Relaxed structures: Ir2GeSi

A uniaxial stress strained Ir2GeSi along [100]. Positive strain is tensile. Indices refer to the conventional cell of the ordered crystal (Pmn21). The atoms and the rest of the lattice relaxed, so that the only stress is the imposed one.

Ir2GeSi (Pmn21), relaxed in PBEsol (VASP):
{"group": "Pmn2_1", "cell": {"a": 3.359, "b": 5.582, "c": 6.277}, "sites": [["Ge", "2a", 0, 0.9363, 0.4324], ["Ir", "2a", 0, 0.2618, 0.703], ["Ir", "2a", 0, 0.7477, 0.7954], ["Si", "2a", 0, 0.4364, 0.0692]]}

Ir2GeSi (Pmn21), -1% uniaxial strain along [100], relaxed in PBEsol (VASP):
{"group": "Pmn2_1", "cell": {"a": 3.327, "b": 5.596, "c": 6.304}, "sites": [["Ge", "2a", 0, 0.9364, 0.4341], ["Ir", "2a", 0, 0.2618, 0.703], ["Ir", "2a", 0, 0.7476, 0.7953], ["Si", "2a", 0, 0.4367, 0.0676]]}

Ir2GeSi (Pmn21), -2% uniaxial strain along [100], relaxed in PBEsol (VASP):
{"group": "Pmn2_1", "cell": {"a": 3.293, "b": 5.611, "c": 6.332}, "sites": [["Ge", "2a", 0, 0.9366, 0.4359], ["Ir", "2a", 0, 0.2617, 0.703], ["Ir", "2a", 0, 0.7475, 0.7952], ["Si", "2a", 0, 0.437, 0.066]]}

Ir2GeSi (Pmn21), -3% uniaxial strain along [100], relaxed in PBEsol (VASP):
{"group": "Pmn2_1", "cell": {"a": 3.26, "b": 5.626, "c": 6.361}, "sites": [["Ge", "2a", 0, 0.9368, 0.4375], ["Ir", "2a", 0, 0.2614, 0.703], ["Ir", "2a", 0, 0.7471, 0.7951], ["Si", "2a", 0, 0.4374, 0.0644]]}

Ir2GeSi (Pmn21), -3% uniaxial strain along [100], other dimensions held, relaxed in PBEsol (VASP):
{"group": "Pmn2_1", "cell": {"a": 3.26, "b": 5.581, "c": 6.276}, "sites": [["Ge", "2a", 0, 0.9353, 0.4364], ["Ir", "2a", 0, 0.263, 0.7017], ["Ir", "2a", 0, 0.749, 0.7966], ["Si", "2a", 0, 0.4357, 0.0653]]}
